Tetragonal Cs2SiCl2F4 from first principles

This crystal was derived from Cs2GeF6 (Fm-3m) by replacing Ge by Si, then replacing 33.3% of the F by Cl in an ordered pattern.

Method
VASP relaxed the cell in r2SCAN, with PBE PAW potentials (F, Si, Cl, Cs_sv), a 520 eV cutoff, Gaussian smearing of 0.02 eV. That geometry also served for the hybrid HSE06@PBE (GPAW). A copy was also relaxed with PBEsol (GPAW) and the machine-learned potential SevenNet-l3i5.

Computing times, on virtual CPUs of a shared Intel Xeon server
Method | k-points | One run
r2SCAN (VASP) | 6×6×6 | not given
PBEsol (GPAW) | 6×6×6 | 2.9 min on 2 CPUs
r2SCAN+rVV10 (VASP) | 6×6×6 | not given
HSE06@PBE (GPAW) | 3×3×3 | 2.3 min on 2 CPUs
SevenNet-l3i5 | n/a | under 1 s on 1 CPU
One run is the wall time to compute the 9-atom cell from scratch, at fixed geometry with those k-points, plus any analysis of its bands, orbitals and charges, which differs between methods.

Structure
The crystal is tetragonal, I4/mmm (No. 139), with a = 6.944 Å, c = 8.386 Å. Its sites are F 8h (0.172, 0.172, 0); Cl 4e (0, 0, 0.270); Si 2a (0, 0, 0); Cs 4d (0, 1/2, 1/4).

Stability
At 0 K, SevenNet-l3i5 finds it unstable, with imaginary vibration at the zone centre (down to 26i cm⁻¹).

Properties
Band gap (eV): r2SCAN gives 6.21, HSE06@PBE gives 6.99, PBEsol gives 5.41
Formation energy (eV/atom): r2SCAN gives −2.877, PBEsol gives −2.662, SevenNet-l3i5 gives −2.653
Volume per atom (Å³): r2SCAN gives 22.46, PBEsol gives 22.46, SevenNet-l3i5 gives 24.94
Bulk modulus (GPa): SevenNet-l3i5 gives 11
Harmonic-mean electron mass (m_e): r2SCAN gives 0.510, PBEsol gives 0.505
Harmonic-mean hole mass (m_e): r2SCAN gives 2.18, PBEsol gives 2.03

In r2SCAN the gap is direct; the valence edge is mainly Cl p. Local-orbital LDA in the program CP2K disagrees on the volume per atom, giving 20.11 Å³.